Relaxed structures: Ga2SeS

Sheets with different numbers of (0001) layers were taken from layered Ga2SeS, stacked as in the bulk. Each sheet stands free in vacuum, and its atoms and in-plane lattice relaxed.

Ga2SeS (R3m), relaxed in PBE+D3(BJ) (GPAW):
{"group": "R3m", "cell": {"a": 3.704, "c": 23.433}, "sites": [["Ga", "3a", 0, 0, 0.0505], ["Ga", "3a", 0, 0, 0.9461], ["S", "3a", 0, 0, 0.2344], ["Se", "3a", 0, 0, 0.769]]}

A sheet of Ga2SeS (R3m), 1 layer, relaxed in PBE+D3(BJ) (GPAW):
4
Lattice="3.7029 0 0 -1.8514 3.2068 0 0 0 17.7173" pbc="T T F"
S 1.851 1.069 6.495
Ga 0 0 7.551
Ga 0 0 10.002
Se 0 2.138 11.226

A sheet of Ga2SeS (R3m), 2 layers, relaxed in PBE+D3(BJ) (GPAW):
8
Lattice="3.703 0 0 -1.8515 3.2069 0 0 0 25.5289" pbc="T T F"
S 1.852 1.069 6.482
Ga 0 0 7.537
Ga 0 0 9.987
Se 0 2.138 11.208
S 0 0 14.325
Ga 0 2.138 15.378
Ga 0 2.138 17.827
Se 1.852 1.069 19.051

A sheet of Ga2SeS (R3m), 3 layers, relaxed in PBE+D3(BJ) (GPAW):
12
Lattice="3.7034 0 0 -1.8517 3.2072 0 0 0 33.3405" pbc="T T F"
S 1.852 1.069 6.48
Ga 0 0 7.535
Ga 0 0 9.985
Se 0 2.138 11.205
S 0 0 14.313
Ga 0 2.138 15.364
Ga 0 2.138 17.812
Se 1.852 1.069 19.032
S 0 2.138 22.139
Ga 1.852 1.069 23.191
Ga 1.852 1.069 25.64
Se 0 0 26.864
